Al2TeS (R-3m)

This crystal was derived from In2TeS (R-3m; itself made from InTe by substitution) by replacing In by Al.

We optimised the atoms and lattice with plane-wave r2SCAN in VASP, keeping the symmetry. For comparison we relaxed it with PBEsol (VASP) and the machine-learned potential PET-OMat-S.

Computing times, on virtual CPUs of a shared Intel Xeon server
Method | k-points | One run
r2SCAN (VASP) | 10×10×10 | 83 s on 1 CPU
PBEsol (VASP) | 10×10×10 | 34 s on 1 CPU
SCAN (VASP) | 10×10×10 | 3.7 min on 1 CPU
PET-OMat-S | n/a | under 1 s on 1 CPU
One run is the wall time to compute the 4-atom cell from scratch, at fixed geometry with those k-points, plus any analysis of its bands, orbitals and charges, which differs between methods.

A machine-learned potential finds that this structure, once disturbed, distorts and gains at least 162 meV per atom. The formation energy's elemental references include the S8 molecule. The Fermi velocity is from interpolated bands, which at times puts it 10 to 20% too low. The density of states is a broadened average over interpolated bands, and can be 20% or more from the value at the Fermi level itself.

Trigonal, R-3m (No. 166, hexagonal axes), with a = 3.930 Å, c = 18.774 Å
S 3a (0, 0, 0)
Al 6c (0, 0, 0.2592)
Te 3b (0, 0, 1/2)

At 0 K, PET-OMat-S finds it unstable, with imaginary vibration in a supercell of 32 atoms (down to 117i cm⁻¹).

Formation energy (eV/atom): r2SCAN gives −0.309, PBEsol gives −0.344, PET-OMat-S gives −0.297
Volume per atom (Å³): r2SCAN gives 20.93, PBEsol gives 20.37, PET-OMat-S gives 21.27
Bulk modulus (GPa): PET-OMat-S gives 54
Density of states at E_F (states/eV per atom): r2SCAN gives 0.45, PBEsol gives 0.42
Mean Fermi velocity (10⁵ m/s): r2SCAN gives 7.4, PBEsol gives 7.1

It has no band gap in r2SCAN, and the states at the Fermi level are mainly Al s and S p.